Monoclinic La8SbPTe6 from first principles

This crystal was built from La4AsTe3 (Cmmm) by replacing As by P, then relaxing it anew from a structure of space group R-3m, then replacing 50% of the P by Sb in an ordered pattern.

How was it computed?
Structure relaxed by PBEsol in our DFT code. Also run on that structure: the hybrid HSE06 (our DFT code). Relaxed separately: the machine-learned potential PET-MAD-S 1.6 and r2SCAN (our DFT code).

Computing times, on virtual CPUs of a shared AMD EPYC server
Method | k-points | One run
PBEsol (our DFT code) | 7×5×7 | 4.1 min on 4 CPUs
r2SCAN (our DFT code) | 7×5×7 | 3.2 min on 6 CPUs
TM (VASP) | 7×5×7 | not given
rMS-RPBEl (VASP) | 7×5×7 | not given
HSE06 (our DFT code) | 7×5×7 | 7 min on 16 CPUs
PET-MAD-S 1.6 | n/a | under 1 s on 1 CPU
One run is the wall time to compute the 16-atom cell from scratch, at fixed geometry with those k-points, plus any analysis of its bands, orbitals and charges, which differs between methods.

The formation energy's elemental references include orthorhombic P. HSE06 tends to make a metal's bands too wide and its moments too large, so a GGA is often nearer to measurement. The density of states is a broadened average over interpolated bands, and can be 20% or more from the value at the Fermi level itself.

Where are the atoms?
Monoclinic, C2/m (No. 12), with a = 29.661 Å, b = 4.451 Å, c = 7.777 Å, β = 94.7°
Sb 2a (0, 0, 0)
P 2d (0, 1/2, 1/2)
Te 4i (0.7487, 0, 0.249), 4i (0.3794, 0, 0.126), 4i (0.1250, 0, 0.375)
La 4i (0.1868, 0, 0.057), 4i (0.3122, 0, 0.432), 4i (0.0547, 0, 0.668), 4i (0.5574, 0, 0.205)

What does the calculation predict?
Method | Formation energy (eV/atom) | Volume per atom (Å³) | Bulk modulus (GPa) | Density of states within 0.4 eV of E_F (states/eV per atom)
PBEsol | −1.577 | 31.98 | n/a | 0.58
HSE06 | n/a | n/a | n/a | 0.43
PET-MAD-S 1.6 | −1.835 | 33.24 | 56 | n/a
r2SCAN | −1.823 | 33.56 | n/a | 0.57

It has no band gap in PBEsol. It has none in HSE06 either.

What is known of its stability?
At 0 K, PET-MAD-S 1.6 finds no imaginary vibration in a supercell of 64 atoms. Its PBEsol energy of mixing from La4PTe3 and La4SbTe3 in the R-3m structure is +5 meV/atom.